YCoFeSi2 (I-4m2)

This crystal was built from YCoRuGe2 (I-4m2) by replacing Ru by Fe, then replacing Ge by Si.

Method
The geometry is from r2SCAN (VASP, 500 eV cutoff) under symmetry constraints. Single-point runs followed with the hybrid HSE06 (VASP). Values from PBEsol (GPAW) and the machine-learned potential PET-OMat-S follow a separate relaxation.

Computing times, on virtual CPUs of a shared Intel Xeon server
Method | k-points | One run
r2SCAN (VASP) | 9×9×9 | not given
r2SCAN (GPAW) | 9×9×9 | 4 min on 8 CPUs
PBEsol (GPAW) | 9×9×9 | 2.6 min on 2 CPUs
r2SCAN-L (VASP) | 9×9×9 | not given
LAK (VASP) | 9×9×9 | not given
HSE06 (VASP) | 8×8×8 | not given
PET-OMat-S | n/a | under 1 s on 1 CPU
One run is the wall time to compute the 5-atom cell from scratch, at fixed geometry with those k-points, plus any analysis of its bands, orbitals and charges, which differs between methods. HSE06 (VASP) takes its exact exchange from every second k-point along each axis.

The properties listed below are for a state with no moment on Co or Fe. HSE06 tends to make a metal's bands too wide and its moments too large, so a GGA is often nearer to measurement. The density of states is a broadened average over interpolated bands, and can be 20% or more from the value at the Fermi level itself.

Structure
The crystal is tetragonal (I-4m2). Its primitive cell in extended XYZ format, in Å:
5
Lattice="0 -3.9088 0 -3.9088 0 0 1.9544 -1.9544 -4.7693" pbc="T T T"
Co 0 -1.954 -2.385
Si -1.954 -1.954 -1.275
Si 0 -3.909 -3.495
Y 0 0 0
Fe -1.954 -3.909 -2.385

Stability
At 0 K, PET-OMat-S finds no imaginary vibration in a supercell of 40 atoms.

Properties
Method | Formation energy (eV/atom) | Volume per atom (Å³) | Bulk modulus (GPa) | Density of states within 0.4 eV of E_F (states/eV per atom)
r2SCAN | −0.673 | 14.57 | n/a | 0.49
HSE06 | n/a | n/a | n/a | 0.31
PBEsol | −0.842 | 14.41 | n/a | 0.61
PET-OMat-S | −0.772 | 14.78 | 146 | n/a

It has no band gap in r2SCAN, and the states at the Fermi level are mainly Fe d and Co d. It has none in HSE06 either. LAK in the program VASP disagrees on the formation energy, giving −0.443 eV/atom.